Relaxed structures: Ge3Si3N8

One point defect at a time was put into Ge3Si3N8: Si vacancy (site 1 of 2); Ge vacancy (site 2 of 2). The perfect cell has 28 atoms. Its lattice was held, and the atoms relaxed.

A neutral Ge vacancy (site 2 of 2) in Ge3Si3N8 (C2), 28-atom cell, spin-polarized, relaxed in PBEsol (VASP):
27
Lattice="3.7566 -2.6631 4.6955 -3.839 -5.4152 0 3.8834 -2.7531 -4.6926" pbc="T T T"
N 1.775 -7.08 -3.508
N 3.772 -4.935 -3.161
Si 2.479 -3.768 -2.899
Si 5.307 -4.725 -2.332
Si 1.395 -7.15 -1.808
N -0.073 -6.211 -1.54
N 1.193 -8.776 -1.344
N -0.53 -3.355 -1.192
N 2.325 -3.443 -1.194
N 0.839 -0.84 -0.987
N 2.674 -6.344 -0.914
Ge -1.404 -7.112 -0.619
Ge 4.314 -7.112 -0.595
Ge 4.177 -10.179 0.019
Ge 2.366 -4.811 0.061
Ge -0.509 -3.706 0.602
N 0.736 -4.983 0.912
N 6.55 -4.924 1.051
N -1.071 -7.195 1.217
N 4.673 -7.056 1.234
N 3.694 -4.547 1.242
N 1.848 -7.402 1.482
Si 0.448 -6.469 1.763
Si 3.317 -7.342 2.335
Si 3.311 -4.374 2.901
N 1.834 -3.453 3.257
N 0.179 -6.076 3.454
